Relaxed structures: MnNiAsBr

In MnNiAsBr at 4 GPa, every Ni atom was replaced by Co, Cu or Zn. Each began in the structure of MnNiAsBr, and the atoms and the lattice relaxed at 4 GPa within its symmetry.

MnNiAsBr (P3m1), at 4 GPa, spin-polarized, relaxed in PBEsol (GPAW):
{"group": "P3m1", "cell": {"a": 3.492, "c": 6.066}, "sites": [["As", "1c", "2/3", "1/3", 0.7612], ["Br", "1b", "1/3", "2/3", 0.2499], ["Mn", "1a", 0, 0, 0.5348], ["Ni", "1a", 0, 0, 0.954]]}

MnCoAsBr (P3m1), at 4 GPa, spin-polarized, relaxed in PBEsol (GPAW):
{"group": "P3m1", "cell": {"a": 3.415, "c": 6.076}, "sites": [["As", "1c", "2/3", "1/3", 0.766], ["Br", "1b", "1/3", "2/3", 0.243], ["Co", "1a", 0, 0, 0.9567], ["Mn", "1a", 0, 0, 0.5343]]}

MnCuAsBr (P3m1), at 4 GPa, spin-polarized, relaxed in PBEsol (GPAW):
{"group": "P3m1", "cell": {"a": 3.559, "c": 6.271}, "sites": [["As", "1c", "2/3", "1/3", 0.7532], ["Br", "1b", "1/3", "2/3", 0.2564], ["Cu", "1a", 0, 0, 0.9561], ["Mn", "1a", 0, 0, 0.5343]]}

MnZnAsBr (P3m1), at 4 GPa, spin-polarized, relaxed in PBEsol (GPAW):
{"group": "P3m1", "cell": {"a": 3.665, "c": 6.381}, "sites": [["As", "1c", "2/3", "1/3", 0.7517], ["Br", "1b", "1/3", "2/3", 0.2634], ["Mn", "1a", 0, 0, 0.5322], ["Zn", "1a", 0, 0, 0.9526]]}
